Relaxed structures: Sr2TiPd3As4

The amount of Ba in Sr2TiPd3As4 was varied, by putting it in place of one Sr atom in cells of 50 and 20 atoms. In each cell the atoms and the lattice relaxed.

Sr2TiPd3As4 (P-4m2), relaxed in HSE06:
{"group": "P-4m2", "cell": {"a": 4.322, "c": 10.752}, "sites": [["As", "1c", 0.5, 0.5, 0.5], ["As", "1d", 0, 0, 0.5], ["As", "2g", 0, 0.5, 0.8692], ["Pd", "1b", 0.5, 0.5, 0], ["Pd", "2g", 0, 0.5, 0.627], ["Sr", "2g", 0, 0.5, 0.265], ["Ti", "1a", 0, 0, 0]]}

Sr2TiPd3As4 (P-4m2), relaxed in HSE12s:
{"group": "P-4m2", "cell": {"a": 4.31, "c": 10.782}, "sites": [["As", "1c", 0.5, 0.5, 0.5], ["As", "1d", 0, 0, 0.5], ["As", "2g", 0, 0.5, 0.8696], ["Pd", "1b", 0.5, 0.5, 0], ["Pd", "2g", 0, 0.5, 0.6278], ["Sr", "2g", 0, 0.5, 0.2649], ["Ti", "1a", 0, 0, 0]]}

Ba substituting for Sr in Sr2TiPd3As4 (P-4m2), 10% Ba, relaxed in r2SCAN:
50
Lattice="4.3861 8.7655 0 -8.7698 4.3816 0 0 0 10.593" pbc="T T T"
As -6.562 4.366 1.382
As -2.207 4.398 1.382
As -6.558 8.779 1.382
As -2.192 8.765 1.396
As 2.174 8.751 1.382
Ba 0 2.191 2.794
Sr -4.382 6.575 2.822
Sr 0 6.578 2.826
Sr -4.383 10.952 2.826
Sr -0.001 10.955 2.822
Pd -6.557 4.361 4.02
Pd -2.212 4.404 4.02
Pd 2.172 8.745 4.021
Pd -6.555 8.785 4.021
Pd -2.192 8.765 3.994
As -2.212 2.191 5.311
As -4.385 4.382 5.31
As 0 4.402 5.304
As -6.557 6.573 5.311
As -2.184 6.584 5.309
As 2.193 6.574 5.316
As -4.374 8.756 5.305
As -0.01 8.774 5.305
As -2.199 10.946 5.309
As -4.384 13.127 5.304
Pd -4.393 2.194 6.591
Pd 0 2.191 6.566
Pd -4.376 6.57 6.591
Pd 0.003 6.581 6.591
Pd -4.386 10.949 6.591
Sr -6.582 4.385 7.775
Sr -2.188 4.379 7.775
Sr -6.578 8.759 7.776
Sr -2.192 8.765 7.778
Sr 2.195 8.771 7.776
As 0 2.191 9.202
As -4.373 6.575 9.193
As 0 6.578 9.191
As -4.384 10.952 9.191
As -0.01 10.955 9.193
Pd -2.211 2.191 10.575
Ti -4.385 4.382 10.582
Ti 0.001 4.398 10.584
Pd -6.558 6.573 10.575
Pd -2.185 6.581 10.589
Pd 2.193 6.574 10.581
Ti -4.375 8.768 10.587
Ti -0.008 8.762 10.587
Pd -2.198 10.949 10.589
Ti -4.385 13.131 10.584

Ba substituting for Sr in Sr2TiPd3As4 (P-4m2), 10% Ba, relaxed in PBEsol:
50
Lattice="4.3291 8.6509 0 -8.6562 4.3244 0 0 0 10.5427" pbc="T T T"
As -6.478 4.312 1.39
As -2.178 4.338 1.39
As 2.148 8.637 1.39
As -6.474 8.663 1.39
As -2.163 8.65 1.401
Ba 0 2.163 2.764
Sr -4.327 6.49 2.78
Sr -0.002 6.491 2.783
Sr -4.325 10.81 2.783
Sr 0 10.81 2.78
Pd -2.163 8.65 3.95
Pd -6.47 4.306 3.967
Pd -2.186 4.343 3.967
Pd 2.146 8.629 3.968
Pd -6.473 8.672 3.968
As -2.181 2.161 5.282
As -4.328 4.325 5.288
As -0.002 4.341 5.274
As -6.475 6.489 5.282
As -2.161 6.496 5.282
As 2.165 6.488 5.294
As -4.319 8.646 5.278
As -0.008 8.655 5.278
As -2.166 10.805 5.282
As -4.325 12.959 5.274
Pd 0 2.163 6.565
Pd -4.323 6.489 6.588
Pd -0.001 6.49 6.587
Pd -4.325 10.811 6.587
Pd -0.003 10.812 6.588
Sr -6.495 4.328 7.766
Sr -2.161 4.322 7.766
Sr 2.163 4.323 7.767
Sr -2.163 8.65 7.768
Sr 2.167 8.653 7.767
As 0 2.163 9.143
As -4.319 6.49 9.139
As 0 6.49 9.137
As -4.326 10.811 9.137
As -0.008 10.811 9.139
Pd -2.179 2.161 10.528
Ti -4.328 4.325 10.532
Ti 0.001 4.336 10.538
Pd -6.476 6.488 10.528
Pd -2.16 6.492 10.539
Pd 2.165 6.488 10.532
Ti -0.007 8.646 10.537
Ti -4.319 8.654 10.537
Pd -2.167 10.808 10.539
Ti -4.328 12.965 10.538

Ba substituting for Sr in Sr2TiPd3As4 (P-4m2), 10% Ba, relaxed in HSE06:
50
Lattice="4.3447 8.6985 0 -8.67 4.3395 0 0 0 10.718" pbc="T T T"
As -6.49 4.329 1.388
As -2.176 4.358 1.388
As -6.482 8.702 1.388
As -2.161 8.693 1.399
As 2.161 8.684 1.388
Ba 0.002 2.174 2.844
Sr -4.33 6.521 2.851
Sr 0.003 6.523 2.856
Sr -4.324 10.863 2.856
Sr 0.009 10.864 2.851
Pd -6.472 4.317 4.026
Pd -2.194 4.37 4.026
Pd -6.471 8.715 4.028
Pd -2.161 8.693 3.994
Pd 2.149 8.67 4.028
As -2.193 2.17 5.366
As -4.333 4.343 5.386
As 0.002 4.372 5.368
As -6.473 6.517 5.366
As -2.157 6.532 5.366
As 2.174 6.523 5.377
As -4.315 8.682 5.376
As -0.006 8.703 5.376
As -2.165 10.854 5.366
As -4.324 13.014 5.368
Pd 0.002 2.174 6.662
Pd -4.322 6.516 6.71
Pd 0.006 6.526 6.706
Pd -4.327 10.859 6.706
Pd 0.001 10.869 6.71
Sr -6.506 4.347 7.871
Sr -2.16 4.34 7.871
Sr 2.17 4.345 7.871
Sr -2.161 8.693 7.88
Sr 2.179 8.701 7.871
As 0.002 2.174 9.313
As -4.323 6.518 9.315
As 0.005 6.522 9.311
As -4.326 10.863 9.311
As 0.001 10.867 9.315
Pd -2.177 2.17 10.703
Ti -4.333 4.343 10.707
Ti 0.004 4.358 10.706
Pd -6.489 6.517 10.703
Pd -2.158 6.524 10.716
Pd 2.174 6.523 10.707
Ti -4.323 8.695 10.71
Ti 0.001 8.691 10.71
Pd -2.163 10.861 10.716
Ti -4.326 13.028 10.706

Ba substituting for Sr in Sr2TiPd3As4 (P-4m2), 10% Ba, relaxed in HSE12s:
50
Lattice="4.3406 8.6593 0 -8.6192 4.2986 0 0 0 10.7987" pbc="T T T"
As -6.449 4.293 1.395
As -2.158 4.329 1.395
As -6.433 8.641 1.397
As -2.133 8.641 1.403
As 2.167 8.64 1.397
Ba 0.006 2.162 2.866
Sr -4.297 6.478 2.858
Sr 0.015 6.486 2.862
Sr -4.281 10.795 2.862
Sr 0.031 10.804 2.858
Pd -6.428 4.274 4.033
Pd -2.179 4.348 4.033
Pd -2.133 8.641 3.994
Pd 2.153 8.62 4.03
Pd -6.419 8.662 4.03
As -2.184 2.153 5.408
As -4.303 4.311 5.428
As 0.012 4.356 5.41
As -6.422 6.469 5.408
As -2.132 6.495 5.414
As 2.177 6.491 5.426
As -4.276 8.625 5.415
As 0.01 8.657 5.415
As -2.134 10.787 5.414
As -4.278 12.925 5.41
Pd 0.006 2.162 6.714
Pd -4.288 6.473 6.78
Pd 0.019 6.495 6.778
Pd -4.285 10.787 6.778
Pd 0.022 10.808 6.78
Sr -6.467 4.312 7.948
Sr -2.14 4.31 7.948
Sr 2.166 4.324 7.949
Sr 2.187 8.659 7.949
Sr -2.133 8.641 7.961
As 0.006 2.162 9.383
As -4.29 6.473 9.386
As 0.018 6.487 9.384
As -4.284 10.794 9.384
As 0.024 10.808 9.386
Pd -2.16 2.152 10.785
Ti -4.303 4.311 10.788
Ti 0.012 4.333 10.786
Pd -6.447 6.47 10.785
Pd -2.136 6.482 10.794
Pd 2.177 6.491 10.788
Ti -4.287 8.638 10.791
Ti 0.021 8.643 10.791
Pd -2.13 10.8 10.794
Ti -4.278 12.949 10.786

Ba substituting for Sr in Sr2TiPd3As4 (P-4m2), 25% Ba, relaxed in r2SCAN:
20
Lattice="-4.4002 4.3894 0 -4.4002 -4.3894 0 4.4002 0 10.6428" pbc="T T T"
As -6.6 0 1.369
As -2.2 0 1.369
Ba -4.4 -2.195 2.815
Sr -4.4 2.195 2.842
Pd -6.6 0 4.031
Pd -2.2 0 4.031
As -4.4 0.022 5.342
As 0 -0.022 5.342
As -2.183 -2.195 5.364
As -2.218 2.195 5.364
Pd 0 -2.195 6.64
Pd 0 2.195 6.612
Sr -2.2 0 7.824
Sr 2.2 0 7.824
As 0 2.195 9.217
As 0 -2.195 9.253
Ti 0 0.012 10.623
Pd -2.178 2.195 10.615
Pd 2.178 2.195 10.615
Ti 0 4.377 10.623

Ba substituting for Sr in Sr2TiPd3As4 (P-4m2), 25% Ba, relaxed in PBEsol:
20
Lattice="-4.3434 4.334 0 -4.3434 -4.334 0 4.3434 0 10.5743" pbc="T T T"
As -6.515 0 1.379
As -2.172 0 1.379
Ba -4.343 -2.167 2.781
Sr -4.343 2.167 2.795
Pd -6.515 0 3.972
Pd -2.172 0 3.972
As -2.157 -2.167 5.323
As -4.343 0.019 5.305
As 0 -0.019 5.305
As -2.186 2.167 5.323
Pd 0 -2.167 6.622
Pd 0 2.167 6.596
Sr -2.172 0 7.797
Sr 2.172 0 7.797
As 0 2.167 9.148
As 0 -2.167 9.18
Ti 0 0.009 10.558
Pd -2.153 2.167 10.552
Pd 2.153 2.167 10.552
Ti 0 4.325 10.558

Ba substituting for Sr in Sr2TiPd3As4 (P-4m2), 25% Ba, relaxed in HSE06:
20
Lattice="-4.3434 4.3451 0 -4.3434 -4.3451 0 4.3434 0 10.8068" pbc="T T T"
As -6.515 0 1.38
As -2.172 0 1.38
Ba -4.343 -2.173 2.874
Sr -4.343 2.173 2.874
Pd -6.515 0 4.028
Pd -2.172 0 4.028
As -2.151 -2.173 5.441
As -4.343 0.026 5.434
As 0 -0.026 5.434
As -2.193 2.173 5.441
Pd 0 -2.173 6.784
Pd 0 2.173 6.76
Sr -2.172 0 7.956
Sr 2.172 0 7.956
As 0 -2.173 9.402
As 0 2.173 9.375
Ti -4.343 -0.007 10.786
Ti 0 0.007 10.786
Pd -2.156 2.173 10.782
Pd 2.156 2.173 10.782

Ba substituting for Sr in Sr2TiPd3As4 (P-4m2), 25% Ba, relaxed in HSE12s:
20
Lattice="-4.3262 4.3344 0 -4.3262 -4.3344 0 4.3262 0 10.8494" pbc="T T T"
As -6.489 0 1.379
As -2.163 0 1.379
Ba -4.326 -2.167 2.896
Sr -4.326 2.167 2.888
Pd -6.489 0 4.006
Pd -2.163 0 4.006
As -2.136 -2.167 5.475
As -4.326 0.031 5.466
As 0 -0.031 5.466
As -2.19 2.167 5.475
Pd 0 -2.167 6.814
Pd 0 2.167 6.769
Sr -2.163 0 8.009
Sr 2.163 0 8.009
As 0 -2.167 9.444
As 0 2.167 9.41
Ti -4.326 -0.007 10.827
Ti 0 0.007 10.827
Pd -2.146 2.167 10.824
Pd 2.146 2.167 10.824
